Relaxed structures: HfZrTiTe6

One point defect at a time was put into HfZrTiTe6: Te vacancy (site 1 of 6); Hf vacancy; Zr interstitial. The perfect cell has 36 atoms. Its lattice was held, and the atoms relaxed.

HfZrTiTe6 (P3m1), relaxed in r2SCAN+D3(BJ):
{"group": "P3m1", "cell": {"a": 3.913, "c": 19.957}, "sites": [["Hf", "1a", 0, 0, 0.3362], ["Te", "1b", "1/3", "2/3", 0.087], ["Te", "1b", "1/3", "2/3", 0.4248], ["Te", "1b", "1/3", "2/3", 0.749], ["Te", "1c", "2/3", "1/3", 0.2476], ["Te", "1c", "2/3", "1/3", 0.5849], ["Te", "1c", "2/3", "1/3", 0.9066], ["Ti", "1a", 0, 0, 0.667], ["Zr", "1a", 0, 0, 0.9968]]}

HfZrTiTe6 (P3m1), relaxed in rVV10:
{"group": "P3m1", "cell": {"a": 3.955, "c": 20.046}, "sites": [["Hf", "1a", 0, 0, 0.6639], ["Te", "1b", "1/3", "2/3", 0.2502], ["Te", "1b", "1/3", "2/3", 0.5741], ["Te", "1b", "1/3", "2/3", 0.9114], ["Te", "1c", "2/3", "1/3", 0.0942], ["Te", "1c", "2/3", "1/3", 0.4163], ["Te", "1c", "2/3", "1/3", 0.7538], ["Ti", "1a", 0, 0, 0.3333], ["Zr", "1a", 0, 0, 0.0028]]}

A neutral Te vacancy (site 1 of 6) in HfZrTiTe6 (P3m1), 36-atom cell, relaxed in r2SCAN+D3(BJ):
{"group": "P3m1", "cell": {"a": 7.826, "c": 19.957}, "sites": [["Hf", "1b", "1/3", "2/3", 0.3356], ["Hf", "3d", 0.3334, 0.1667, 0.3365], ["Te", "1a", 0, 0, 0.4251], ["Te", "1a", 0, 0, 0.7494], ["Te", "1c", "2/3", "1/3", 0.2478], ["Te", "1c", "2/3", "1/3", 0.5856], ["Te", "1c", "2/3", "1/3", 0.9065], ["Te", "3d", 0.0001, 0.5, 0.7496], ["Te", "3d", 0.0006, 0.5003, 0.4247], ["Te", "3d", 0.1657, 0.3315, 0.9068], ["Te", "3d", 0.1661, 0.3321, 0.2474], ["Te", "3d", 0.1667, 0.3334, 0.5857], ["Te", "3d", 0.5016, 0.0032, 0.0863], ["Ti", "1b", "1/3", "2/3", 0.6673], ["Ti", "3d", 0.3332, 0.1666, 0.6673], ["Zr", "1b", "1/3", "2/3", 0.9965], ["Zr", "3d", 0.3344, 0.1672, 0.995]]}

A neutral Te vacancy (site 1 of 6) in HfZrTiTe6 (P3m1), 36-atom cell, relaxed in rVV10:
{"group": "P3m1", "cell": {"a": 7.909, "c": 20.046}, "sites": [["Hf", "1b", "1/3", "2/3", 0.335], ["Hf", "3d", 0.3334, 0.1667, 0.3362], ["Te", "1a", 0, 0, 0.4261], ["Te", "1a", 0, 0, 0.7502], ["Te", "1c", "2/3", "1/3", 0.2464], ["Te", "1c", "2/3", "1/3", 0.5842], ["Te", "1c", "2/3", "1/3", 0.9054], ["Te", "3d", 0, 0.5, 0.7504], ["Te", "3d", 0.0008, 0.5004, 0.4256], ["Te", "3d", 0.1653, 0.3306, 0.9069], ["Te", "3d", 0.1658, 0.3317, 0.2458], ["Te", "3d", 0.1668, 0.3336, 0.5842], ["Te", "3d", 0.5015, 0.003, 0.0883], ["Ti", "1b", "1/3", "2/3", 0.6667], ["Ti", "3d", 0.333, 0.1665, 0.6669], ["Zr", "1b", "1/3", "2/3", 0.9979], ["Zr", "3d", 0.3381, 0.1691, 0.9957]]}

A neutral Hf vacancy in HfZrTiTe6 (P3m1), 36-atom cell, relaxed in r2SCAN+D3(BJ):
{"group": "P3m1", "cell": {"a": 7.826, "c": 19.957}, "sites": [["Hf", "3d", 0.0001, 0.5, 0.3368], ["Te", "1b", "1/3", "2/3", 0.2476], ["Te", "1b", "1/3", "2/3", 0.582], ["Te", "1b", "1/3", "2/3", 0.908], ["Te", "1c", "2/3", "1/3", 0.0895], ["Te", "1c", "2/3", "1/3", 0.4261], ["Te", "1c", "2/3", "1/3", 0.7469], ["Te", "3d", 0.1664, 0.3328, 0.4227], ["Te", "3d", 0.1665, 0.3329, 0.0884], ["Te", "3d", 0.1669, 0.3338, 0.7472], ["Te", "3d", 0.3328, 0.1664, 0.5833], ["Te", "3d", 0.3337, 0.1668, 0.9077], ["Te", "3d", 0.3345, 0.1673, 0.2508], ["Ti", "1a", 0, 0, 0.6652], ["Ti", "3d", 0.0003, 0.5002, 0.6648], ["Zr", "1a", 0, 0, 0.9981], ["Zr", "3d", 0.5002, 0.0004, 0.9985]]}

A neutral Hf vacancy in HfZrTiTe6 (P3m1), 36-atom cell, relaxed in rVV10:
{"group": "P3m1", "cell": {"a": 7.909, "c": 20.046}, "sites": [["Hf", "3d", 0.5, 0.0001, 0.3365], ["Te", "1b", "1/3", "2/3", 0.2463], ["Te", "1b", "1/3", "2/3", 0.5804], ["Te", "1b", "1/3", "2/3", 0.907], ["Te", "1c", "2/3", "1/3", 0.0912], ["Te", "1c", "2/3", "1/3", 0.427], ["Te", "1c", "2/3", "1/3", 0.7478], ["Te", "3d", 0.1652, 0.3304, 0.4234], ["Te", "3d", 0.1664, 0.3328, 0.0897], ["Te", "3d", 0.167, 0.3339, 0.7483], ["Te", "3d", 0.3308, 0.1654, 0.2499], ["Te", "3d", 0.3327, 0.1664, 0.5823], ["Te", "3d", 0.3338, 0.1669, 0.9066], ["Ti", "1a", 0, 0, 0.6653], ["Ti", "3d", 0.0009, 0.5004, 0.6648], ["Zr", "1a", 0, 0, 0.9981], ["Zr", "3d", 0.5003, 0.0006, 0.9987]]}

A neutral Zr interstitial in HfZrTiTe6 (P3m1), 36-atom cell, relaxed in r2SCAN+D3(BJ):
{"group": "P3m1", "cell": {"a": 7.826, "c": 19.957}, "sites": [["Hf", "1b", "1/3", "2/3", 0.3331], ["Hf", "3d", 0.3435, 0.1717, 0.3408], ["Te", "1a", 0, 0, 0.0853], ["Te", "1a", 0, 0, 0.4244], ["Te", "1a", 0, 0, 0.7487], ["Te", "1c", "2/3", "1/3", 0.2489], ["Te", "1c", "2/3", "1/3", 0.5848], ["Te", "1c", "2/3", "1/3", 0.9063], ["Te", "3d", 0.0059, 0.5029, 0.4268], ["Te", "3d", 0.1593, 0.3186, 0.2489], ["Te", "3d", 0.1666, 0.3333, 0.5849], ["Te", "3d", 0.1695, 0.339, 0.9048], ["Te", "3d", 0.5001, 0.0001, 0.7487], ["Te", "3d", 0.5075, 0.015, 0.0866], ["Ti", "1b", "1/3", "2/3", 0.6668], ["Ti", "3d", 0.3333, 0.1667, 0.6668], ["Zr", "1b", "1/3", "2/3", 0.0006], ["Zr", "1b", "1/3", "2/3", 0.1665], ["Zr", "3d", 0.3247, 0.1623, 0.9922]]}

A neutral Zr interstitial in HfZrTiTe6 (P3m1), 36-atom cell, relaxed in rVV10:
{"group": "P3m1", "cell": {"a": 7.909, "c": 20.046}, "sites": [["Hf", "1b", "1/3", "2/3", 0.3338], ["Hf", "3d", 0.3446, 0.1723, 0.342], ["Te", "1a", 0, 0, 0.0858], ["Te", "1a", 0, 0, 0.4265], ["Te", "1a", 0, 0, 0.7495], ["Te", "1c", "2/3", "1/3", 0.2485], ["Te", "1c", "2/3", "1/3", 0.5837], ["Te", "1c", "2/3", "1/3", 0.9045], ["Te", "3d", 0.0062, 0.5031, 0.4291], ["Te", "3d", 0.1587, 0.3175, 0.2488], ["Te", "3d", 0.1666, 0.3333, 0.5838], ["Te", "3d", 0.1695, 0.339, 0.9029], ["Te", "3d", 0.5001, 0.0001, 0.7494], ["Te", "3d", 0.5079, 0.0158, 0.0867], ["Ti", "1b", "1/3", "2/3", 0.6666], ["Ti", "3d", 0.3333, 0.1666, 0.6666], ["Zr", "1b", "1/3", "2/3", 0.1667], ["Zr", "1b", "1/3", "2/3", 0.9998], ["Zr", "3d", 0.3239, 0.162, 0.9914]]}
